Hexagonal AlNi2In from first principles

This crystal was derived from MgNi2In (P63/mmc) by replacing Mg by Al.

Method
The geometry is from r2SCAN (our DFT code, 500 eV cutoff) under symmetry constraints. Values from PBEsol (our DFT code) follow a separate relaxation.

Computing times, on virtual CPUs of a shared AMD EPYC server
Method | k-points | One run
r2SCAN (our DFT code) | 10×10×5 | 41 s on 1 CPU
PBEsol (our DFT code) | 10×10×5 | 25 s on 1 CPU
r2SCAN+rVV10 (our DFT code) | 10×10×5 | 68 s on 1 CPU
OFR2 (VASP) | 10×10×5 | not given
HSE06 (our DFT code) | 8×8×4 | 39 s on 4 CPUs
HSE12 (our DFT code) | 8×8×4 | 38 s on 4 CPUs
PBEsol+DMFT (w2dynamics) | 12×12×6 | not given
One run is the wall time to compute the 8-atom cell from scratch, at fixed geometry with those k-points, plus any analysis of its bands, orbitals and charges, which differs between methods. DMFT's k-points and times are for primitive cells, which can have fewer atoms, and one run covers its bands and all the iterations of its loop.

The properties listed below are for a state with no moment on Ni. The resistivity is only the part that phonons cause in a perfect, ordered crystal, by the Boltzmann equation with harmonic phonons and no thermal expansion. In tests, half of 74 compounds measured 1.1 to 2 times r2SCAN's value, or 1.2 to 2.1 times PBEsol's, in part from their defects. A quarter measured more, carbides often several times as much, and a few about a third less than was computed. The mean over directions is the inverse of the mean conductivity, and is near a polycrystal's value.

Structure
The crystal is hexagonal (P63/mmc). Its primitive cell in fractional coordinates:
a, b, c = 4.053, 4.053, 7.952 Å; α, β, γ = 90°, 90°, 120°
Al 0 0 0
Al 0 0 0.5
Ni 0.3333 0.6667 0.5817
Ni 0.6667 0.3333 0.4183
Ni 0.6667 0.3333 0.0817
Ni 0.3333 0.6667 0.9183
In 0.3333 0.6667 0.25
In 0.6667 0.3333 0.75

Properties
Property | r2SCAN | PBEsol
Formation energy (eV/atom) | −0.357 | −0.372
Volume per atom (Å³) | 14.14 | 14.00
Resistivity from phonons at 300 K (mean over directions), in μΩ cm | 6.2 | 5.9
Bulk modulus (GPa) | n/a | 142

It has no band gap in r2SCAN. It has none in HSE06 or HSE12 either. Dynamical mean-field theory (PBEsol+DMFT in w2dynamics; U = 8.5 eV and J = 0.93 eV on Ni d) describes the paramagnet at 600 K. Such results depend on U and J. The paramagnet is a Fermi liquid. It has a mass enhancement of 1.2 and no large unscreened d moment.

Stability
At 0 K, r2SCAN finds no imaginary vibration in a supercell of 256 atoms.